Relaxed structures: TaWMoP3

In TaWMoP3, one Mo atom in 6 was replaced by V, Cr or Ag. All runs used one cell of 36 atoms, in which the atoms and the lattice relaxed.

TaWMoP3 (P-6m2), relaxed in r2SCAN+rVV10:
{"group": "P-6m2", "cell": {"a": 3.246, "c": 19.41}, "sites": [["Mo", "2g", 0, 0, 0.3314], ["P", "2h", "1/3", "2/3", 0.0864], ["P", "2h", "1/3", "2/3", 0.2499], ["P", "2h", "1/3", "2/3", 0.4136], ["Ta", "1a", 0, 0, 0], ["Ta", "1b", 0, 0, 0.5], ["W", "2g", 0, 0, 0.1686]]}

V substituting for Mo in TaWMoP3 (P-6m2), 1 in 6, relaxed in r2SCAN:
{"group": "P31m", "cell": {"a": 5.634, "c": 19.387}, "sites": [["Mo", "1a", 0, 0, 0.6681], ["Mo", "2b", "1/3", "2/3", 0.3315], ["Mo", "2b", "1/3", "2/3", 0.6683], ["P", "3c", 0, 0.6659, 0.0872], ["P", "3c", 0, 0.6659, 0.5857], ["P", "3c", 0, 0.6667, 0.7498], ["P", "3c", 0, 0.6667, 0.9138], ["P", "3c", 0, 0.6714, 0.2514], ["P", "3c", 0, 0.6718, 0.4121], ["Ta", "1a", 0, 0, 0.0004], ["Ta", "1a", 0, 0, 0.4997], ["Ta", "2b", "1/3", "2/3", 0.0003], ["Ta", "2b", "1/3", "2/3", 0.4992], ["V", "1a", 0, 0, 0.3315], ["W", "1a", 0, 0, 0.1689], ["W", "1a", 0, 0, 0.8314], ["W", "2b", "1/3", "2/3", 0.1693], ["W", "2b", "1/3", "2/3", 0.8314]]}

V substituting for Mo in TaWMoP3 (P-6m2), 1 in 6, relaxed in PBEsol:
{"group": "P31m", "cell": {"a": 5.584, "c": 19.372}, "sites": [["Mo", "1a", 0, 0, 0.668], ["Mo", "2b", "1/3", "2/3", 0.3317], ["Mo", "2b", "1/3", "2/3", 0.6681], ["P", "3c", 0, 0.6658, 0.5857], ["P", "3c", 0, 0.6658, 0.0872], ["P", "3c", 0, 0.6667, 0.7494], ["P", "3c", 0, 0.6667, 0.9139], ["P", "3c", 0, 0.6718, 0.2518], ["P", "3c", 0, 0.6723, 0.4121], ["Ta", "1a", 0, 0, 0.0005], ["Ta", "1a", 0, 0, 0.4997], ["Ta", "2b", "1/3", "2/3", 0.0003], ["Ta", "2b", "1/3", "2/3", 0.4991], ["V", "1a", 0, 0, 0.3316], ["W", "1a", 0, 0, 0.169], ["W", "1a", 0, 0, 0.8313], ["W", "2b", "1/3", "2/3", 0.1695], ["W", "2b", "1/3", "2/3", 0.8313]]}

V substituting for Mo in TaWMoP3 (P-6m2), 1 in 6, relaxed in r2SCAN+rVV10:
{"group": "P31m", "cell": {"a": 5.617, "c": 19.376}, "sites": [["Mo", "1a", 0, 0, 0.6681], ["Mo", "2b", "1/3", "2/3", 0.3315], ["Mo", "2b", "1/3", "2/3", 0.6683], ["P", "3c", 0, 0.6659, 0.0872], ["P", "3c", 0, 0.6659, 0.5857], ["P", "3c", 0, 0.6667, 0.7498], ["P", "3c", 0, 0.6667, 0.9138], ["P", "3c", 0, 0.6715, 0.2514], ["P", "3c", 0, 0.6719, 0.4121], ["Ta", "1a", 0, 0, 0.0005], ["Ta", "1a", 0, 0, 0.4997], ["Ta", "2b", "1/3", "2/3", 0.0003], ["Ta", "2b", "1/3", "2/3", 0.4992], ["V", "1a", 0, 0, 0.3315], ["W", "1a", 0, 0, 0.1688], ["W", "1a", 0, 0, 0.8314], ["W", "2b", "1/3", "2/3", 0.1693], ["W", "2b", "1/3", "2/3", 0.8314]]}

Cr substituting for Mo in TaWMoP3 (P-6m2), 1 in 6, relaxed in r2SCAN:
{"group": "P31m", "cell": {"a": 5.629, "c": 19.353}, "sites": [["Cr", "1a", 0, 0, 0.6687], ["Mo", "1a", 0, 0, 0.3322], ["Mo", "2b", "1/3", "2/3", 0.3321], ["Mo", "2b", "1/3", "2/3", 0.6686], ["P", "3c", 0, 0.3253, 0.5888], ["P", "3c", 0, 0.3261, 0.7477], ["P", "3c", 0, 0.3332, 0.0861], ["P", "3c", 0, 0.3333, 0.2503], ["P", "3c", 0, 0.334, 0.4149], ["P", "3c", 0, 0.3342, 0.9123], ["Ta", "1a", 0, 0, 0.501], ["Ta", "1a", 0, 0, 0.999], ["Ta", "2b", "1/3", "2/3", 0.5019], ["Ta", "2b", "1/3", "2/3", 0.9993], ["W", "1a", 0, 0, 0.1686], ["W", "1a", 0, 0, 0.83], ["W", "2b", "1/3", "2/3", 0.1686], ["W", "2b", "1/3", "2/3", 0.8297]]}

Cr substituting for Mo in TaWMoP3 (P-6m2), 1 in 6, relaxed in PBEsol:
{"group": "P31m", "cell": {"a": 5.579, "c": 19.34}, "sites": [["Cr", "1a", 0, 0, 0.3314], ["Mo", "1a", 0, 0, 0.6677], ["Mo", "2b", "1/3", "2/3", 0.3316], ["Mo", "2b", "1/3", "2/3", 0.6677], ["P", "3c", 0, 0.6657, 0.0877], ["P", "3c", 0, 0.6658, 0.5851], ["P", "3c", 0, 0.6668, 0.7493], ["P", "3c", 0, 0.6669, 0.914], ["P", "3c", 0, 0.6743, 0.2528], ["P", "3c", 0, 0.6753, 0.4111], ["Ta", "1a", 0, 0, 0.001], ["Ta", "1a", 0, 0, 0.4992], ["Ta", "2b", "1/3", "2/3", 0.0007], ["Ta", "2b", "1/3", "2/3", 0.4979], ["W", "1a", 0, 0, 0.17], ["W", "1a", 0, 0, 0.8313], ["W", "2b", "1/3", "2/3", 0.1705], ["W", "2b", "1/3", "2/3", 0.8313]]}

Cr substituting for Mo in TaWMoP3 (P-6m2), 1 in 6, relaxed in r2SCAN+rVV10:
{"group": "P31m", "cell": {"a": 5.612, "c": 19.342}, "sites": [["Cr", "1a", 0, 0, 0.3312], ["Mo", "1a", 0, 0, 0.6678], ["Mo", "2b", "1/3", "2/3", 0.3314], ["Mo", "2b", "1/3", "2/3", 0.6679], ["P", "3c", 0, 0.3251, 0.4112], ["P", "3c", 0, 0.3259, 0.2523], ["P", "3c", 0, 0.3332, 0.914], ["P", "3c", 0, 0.3333, 0.7497], ["P", "3c", 0, 0.334, 0.5851], ["P", "3c", 0, 0.3343, 0.0877], ["Ta", "1a", 0, 0, 0.001], ["Ta", "1a", 0, 0, 0.499], ["Ta", "2b", "1/3", "2/3", 0.0007], ["Ta", "2b", "1/3", "2/3", 0.498], ["W", "1a", 0, 0, 0.1699], ["W", "1a", 0, 0, 0.8314], ["W", "2b", "1/3", "2/3", 0.1703], ["W", "2b", "1/3", "2/3", 0.8314]]}

Ag substituting for Mo in TaWMoP3 (P-6m2), 1 in 6, relaxed in r2SCAN:
{"group": "P31m", "cell": {"a": 5.67, "c": 19.475}, "sites": [["Ag", "1a", 0, 0, 0.3372], ["Mo", "1a", 0, 0, 0.6694], ["Mo", "2b", "1/3", "2/3", 0.3305], ["Mo", "2b", "1/3", "2/3", 0.6695], ["P", "3c", 0, 0.6565, 0.4184], ["P", "3c", 0, 0.6644, 0.2458], ["P", "3c", 0, 0.6657, 0.0841], ["P", "3c", 0, 0.6668, 0.7506], ["P", "3c", 0, 0.667, 0.9127], ["P", "3c", 0, 0.6675, 0.5891], ["Ta", "1a", 0, 0, 0.5009], ["Ta", "1a", 0, 0, 0.9988], ["Ta", "2b", "1/3", "2/3", 0.5017], ["Ta", "2b", "1/3", "2/3", 0.9985], ["W", "1a", 0, 0, 0.1658], ["W", "1a", 0, 0, 0.8312], ["W", "2b", "1/3", "2/3", 0.1658], ["W", "2b", "1/3", "2/3", 0.8313]]}

Ag substituting for Mo in TaWMoP3 (P-6m2), 1 in 6, relaxed in PBEsol:
{"group": "P31m", "cell": {"a": 5.614, "c": 19.466}, "sites": [["Ag", "1a", 0, 0, 0.6623], ["Mo", "1a", 0, 0, 0.3308], ["Mo", "2b", "1/3", "2/3", 0.3307], ["Mo", "2b", "1/3", "2/3", 0.6691], ["P", "3c", 0, 0.6567, 0.5821], ["P", "3c", 0, 0.6652, 0.9158], ["P", "3c", 0, 0.6667, 0.7534], ["P", "3c", 0, 0.6668, 0.2498], ["P", "3c", 0, 0.6671, 0.0871], ["P", "3c", 0, 0.6675, 0.4113], ["Ta", "1a", 0, 0, 0.0012], ["Ta", "1a", 0, 0, 0.499], ["Ta", "2b", "1/3", "2/3", 0.0015], ["Ta", "2b", "1/3", "2/3", 0.4982], ["W", "1a", 0, 0, 0.169], ["W", "1a", 0, 0, 0.8343], ["W", "2b", "1/3", "2/3", 0.1689], ["W", "2b", "1/3", "2/3", 0.8339]]}

Ag substituting for Mo in TaWMoP3 (P-6m2), 1 in 6, relaxed in r2SCAN+rVV10:
{"group": "P31m", "cell": {"a": 5.652, "c": 19.464}, "sites": [["Ag", "1a", 0, 0, 0.6628], ["Mo", "1a", 0, 0, 0.3306], ["Mo", "2b", "1/3", "2/3", 0.3305], ["Mo", "2b", "1/3", "2/3", 0.6694], ["P", "3c", 0, 0.3325, 0.411], ["P", "3c", 0, 0.333, 0.0872], ["P", "3c", 0, 0.3332, 0.2494], ["P", "3c", 0, 0.3344, 0.9159], ["P", "3c", 0, 0.3352, 0.7541], ["P", "3c", 0, 0.3432, 0.5817], ["Ta", "1a", 0, 0, 0.0012], ["Ta", "1a", 0, 0, 0.4991], ["Ta", "2b", "1/3", "2/3", 0.0015], ["Ta", "2b", "1/3", "2/3", 0.4984], ["W", "1a", 0, 0, 0.1688], ["W", "1a", 0, 0, 0.8342], ["W", "2b", "1/3", "2/3", 0.1687], ["W", "2b", "1/3", "2/3", 0.8342]]}
